Relaxed structures: ZrCl3

In ZrCl3, one Zr atom in 6 was replaced by Ti, Hf or W. All runs used one cell of 24 atoms, in which the atoms and the lattice relaxed.

Ti substituting for Zr in ZrCl3 (P63/mcm), 1 in 6, spin-polarized, relaxed in PBE+D3(BJ) (GPAW):
{"group": "R-3m", "cell": {"a": 10.892, "c": 17.882}, "sites": [["Cl", "18h", 0.1064, 0.2127, 0.0797], ["Cl", "18h", 0.1081, 0.2163, 0.7516], ["Cl", "18h", 0.1082, 0.2164, 0.4163], ["Ti", "3a", 0, 0, 0], ["Zr", "3b", 0, 0, 0.5], ["Zr", "6c", 0, 0, 0.1628], ["Zr", "6c", 0, 0, 0.3317]]}

Hf substituting for Zr in ZrCl3 (P63/mcm), 1 in 6, relaxed in PBE+D3(BJ) (GPAW):
{"group": "R-3m", "cell": {"a": 10.928, "c": 17.974}, "sites": [["Cl", "18h", 0.1076, 0.2153, 0.0818], ["Cl", "18h", 0.1084, 0.2168, 0.7502], ["Cl", "18h", 0.1084, 0.2169, 0.4166], ["Hf", "3a", 0, 0, 0], ["Zr", "3b", 0, 0, 0.5], ["Zr", "6c", 0, 0, 0.1671], ["Zr", "6c", 0, 0, 0.3333]]}

W substituting for Zr in ZrCl3 (P63/mcm), 1 in 6, relaxed in PBE+D3(BJ) (GPAW):
{"group": "R-3m", "cell": {"a": 10.922, "c": 17.654}, "sites": [["Cl", "18h", 0.1075, 0.215, 0.7548], ["Cl", "18h", 0.108, 0.216, 0.4154], ["Cl", "18h", 0.1094, 0.2187, 0.0758], ["W", "3a", 0, 0, 0], ["Zr", "3b", 0, 0, 0.5], ["Zr", "6c", 0, 0, 0.1573], ["Zr", "6c", 0, 0, 0.33]]}
